Relaxed structures: TiRuO3

Hydrostatic pressure was applied to TiRuO3. The atoms and the lattice relaxed at each pressure.

TiRuO3 (R3c), unstable to distortion according to a learned potential, relaxed in PW91 (SIESTA):
{"group": "R3c", "cell": {"a": 4.89, "c": 15.119}, "sites": [["O", "18b", 0.014, 0.3347, 0.6158], ["Ru", "6a", 0, 0, 0.2052], ["Ti", "6a", 0, 0, 0.0244]]}

TiRuO3 (R3c), at 2.5 GPa, relaxed in PW91 (SIESTA):
{"group": "R3c", "cell": {"a": 4.865, "c": 15.109}, "sites": [["O", "18b", 0.0137, 0.3352, 0.6157], ["Ru", "6a", 0, 0, 0.205], ["Ti", "6a", 0, 0, 0.0247]]}

TiRuO3 (R3c), at 5 GPa, relaxed in PW91 (SIESTA):
{"group": "R3c", "cell": {"a": 4.841, "c": 15.102}, "sites": [["O", "18b", 0.0024, 0.3467, 0.7177], ["Ru", "6a", 0, 0, 0.2951], ["Ti", "6a", 0, 0, 0.475]]}

TiRuO3 (R3c), at 7.5 GPa, relaxed in r2SCAN (VASP):
{"group": "R3c", "cell": {"a": 4.807, "c": 14.943}, "sites": [["O", "18b", 0.0033, 0.3475, 0.7176], ["Ru", "6a", 0, 0, 0.2953], ["Ti", "6a", 0, 0, 0.475]]}

TiRuO3 (R3c), at 7.5 GPa, relaxed in PBEsol (GPAW):
{"group": "R3c", "cell": {"a": 4.718, "c": 15.132}, "sites": [["O", "18b", 0.0022, 0.3419, 0.7177], ["Ru", "6a", 0, 0, 0.2963], ["Ti", "6a", 0, 0, 0.4736]]}

TiRuO3 (R3c), at 7.5 GPa, relaxed in PW91 (SIESTA):
{"group": "R3c", "cell": {"a": 4.818, "c": 15.095}, "sites": [["O", "18b", 0.0028, 0.3464, 0.7177], ["Ru", "6a", 0, 0, 0.2953], ["Ti", "6a", 0, 0, 0.4747]]}
